Relaxed structures: Sc2CrNi9

In Sc2CrNi9, every Ni atom was replaced by Co, Cu or Pd. Each began in the structure of Sc2CrNi9, and the atoms and the lattice relaxed within its symmetry.

Sc2CrCu9 (P4/mmm), held on the lattice of Sc2CrNi9, spin-polarized, relaxed in PBEsol (VASP):
{"group": "P4/mmm", "cell": {"a": 3.59, "c": 10.821}, "sites": [["Cr", "1a", 0, 0, 0], ["Cu", "1c", 0.5, 0.5, 0], ["Cu", "2e", 0, 0.5, 0.5], ["Cu", "2h", 0.5, 0.5, 0.3295], ["Cu", "4i", 0, 0.5, 0.158], ["Sc", "2g", 0, 0, 0.3274]]}
